Crystal record: LiZn2GaMg (I-4m2)

This crystal was built from CaZn2GaAl (I-4m2) by replacing Ca by Li, then replacing Al by Mg.

r2SCAN: meta-GGA DFT (our DFT code), gave the structure
HSE06: hybrid DFT (our DFT code), relaxed for itself
PET-MAD-S 1.6: machine-learned potential, relaxed for itself
HISS: hybrid DFT (our DFT code), relaxed for itself

Computing times, on virtual CPUs of a shared Intel Xeon server
Method | k-points | One run
r2SCAN (our DFT code) | 10×10×10 | 72 s on 1 CPU
r2SCAN+SOC (our DFT code) | 10×10×10 | 2.6 min on 1 CPU
HISS (our DFT code) | 8×8×8 | 1.7 min on 4 CPUs
HSE06 (our DFT code) | 8×8×8 | 1.8 min on 4 CPUs
PET-MAD-S 1.6 | n/a | under 1 s on 1 CPU
One run is the wall time to compute the 5-atom cell from scratch, at fixed geometry with those k-points, plus any analysis of its bands, orbitals and charges, which differs between methods.

A machine-learned potential finds that this structure, once disturbed, distorts and gains at least 115 meV per atom. HSE06 tends to make a metal's bands too wide and its moments too large, so a GGA is often nearer to measurement. HISS tends to make a metal's bands too wide and its moments too large, so a GGA is often nearer to measurement. HISS is a doubly range-separated hybrid on PBE, with exact exchange only at middle range. The density of states is a broadened average over interpolated bands, and can be 20% or more from the value at the Fermi level itself.

Property | r2SCAN | HSE06 | PET-MAD-S 1.6 | HISS
Formation energy (eV/atom) | −0.008 | 0.005 | −0.059 | n/a
Volume per atom (Å³) | 18.85 | 19.38 | 18.62 | 19.22
Density of states at E_F (states/eV per atom) | 0.44 | 0.38 | n/a | 0.37
Highest phonon at Γ (cm⁻¹) | 267 | 266 | 283 | 270

It has no band gap in r2SCAN, and the states at the Fermi level are mainly Ga p and Zn p. It has none in HISS or HSE06 either. OFR2 in the program VASP has no result, as it failed a test of convergence.

At 0 K, r2SCAN finds no imaginary vibration at the zone centre, though PBEsol in our DFT code finds it unstable against strain.

The crystal is tetragonal (I-4m2). Its primitive cell in POSCAR format:
LiZn2GaMg
1.0
1.9834 1.9834 5.9901
1.9834 -1.9834 5.9901
3.9668 0 0
Mg Li Zn Ga
1 1 2 1
Direct
0.75 0.75 0.75
0 0 0
0.4008 0.4008 0.5992
0.5992 0.5992 0.4008
0.25 0.25 0.25